Relaxed structures: CaLaNS

In CaLaNS, every Ca atom was replaced by Mg or Sr. Each began in the structure of CaLaNS, and the atoms and the lattice relaxed within its symmetry.

CaLaNS (R3m), relaxed in PBEsol (VASP):
{"group": "R3m", "cell": {"a": 3.815, "c": 19.153}, "sites": [["Ca", "3a", 0, 0, 0.0005], ["La", "3a", 0, 0, 0.4761], ["N", "3a", 0, 0, 0.7498], ["S", "3a", 0, 0, 0.2469]]}

CaLaNS (R3m), relaxed in LDA (Quantum ESPRESSO):
{"group": "R3m", "cell": {"a": 3.782, "c": 18.953}, "sites": [["Ca", "3a", 0, 0, 0.9993], ["La", "3a", 0, 0, 0.5239], ["N", "3a", 0, 0, 0.251], ["S", "3a", 0, 0, 0.7525]]}

CaLaNS (R3m), relaxed in r2SCANh (VASP):
{"group": "R3m", "cell": {"a": 3.85, "c": 19.362}, "sites": [["Ca", "3a", 0, 0, 0.0004], ["La", "3a", 0, 0, 0.4758], ["N", "3a", 0, 0, 0.7499], ["S", "3a", 0, 0, 0.247]]}

MgLaNS (R3m), unstable to distortion according to a learned potential, relaxed in PBEsol (VASP):
{"group": "R3m", "cell": {"a": 3.73, "c": 17.837}, "sites": [["La", "3a", 0, 0, 0.5269], ["Mg", "3a", 0, 0, 0.0003], ["N", "3a", 0, 0, 0.2554], ["S", "3a", 0, 0, 0.7441]]}

SrLaNS (R3m), relaxed in PBEsol (VASP):
{"group": "R3m", "cell": {"a": 3.898, "c": 19.913}, "sites": [["La", "3a", 0, 0, 0.4772], ["N", "3a", 0, 0, 0.7539], ["S", "3a", 0, 0, 0.2416], ["Sr", "3a", 0, 0, 0.0005]]}

SrLaNS (R3m), relaxed in LDA (Quantum ESPRESSO):
{"group": "R3m", "cell": {"a": 3.866, "c": 19.721}, "sites": [["La", "3a", 0, 0, 0.4771], ["N", "3a", 0, 0, 0.7533], ["S", "3a", 0, 0, 0.2421], ["Sr", "3a", 0, 0, 0.0007]]}

SrLaNS (R3m), relaxed in r2SCANh (VASP):
{"group": "R3m", "cell": {"a": 3.932, "c": 20.123}, "sites": [["La", "3a", 0, 0, 0.4769], ["N", "3a", 0, 0, 0.7537], ["S", "3a", 0, 0, 0.2419], ["Sr", "3a", 0, 0, 0.0007]]}

SrLaNS (R3m), held on the lattice of CaLaNS, relaxed in r2SCAN (VASP):
{"group": "R3m", "cell": {"a": 3.854, "c": 19.362}, "sites": [["La", "3a", 0, 0, 0.5229], ["N", "3a", 0, 0, 0.2476], ["S", "3a", 0, 0, 0.7577], ["Sr", "3a", 0, 0, 0.9987]]}

SrLaNS (R3m), held on the lattice of CaLaNS, relaxed in PBEsol (VASP):
{"group": "R3m", "cell": {"a": 3.815, "c": 19.153}, "sites": [["La", "3a", 0, 0, 0.4773], ["N", "3a", 0, 0, 0.7525], ["S", "3a", 0, 0, 0.2422], ["Sr", "3a", 0, 0, 0.0012]]}
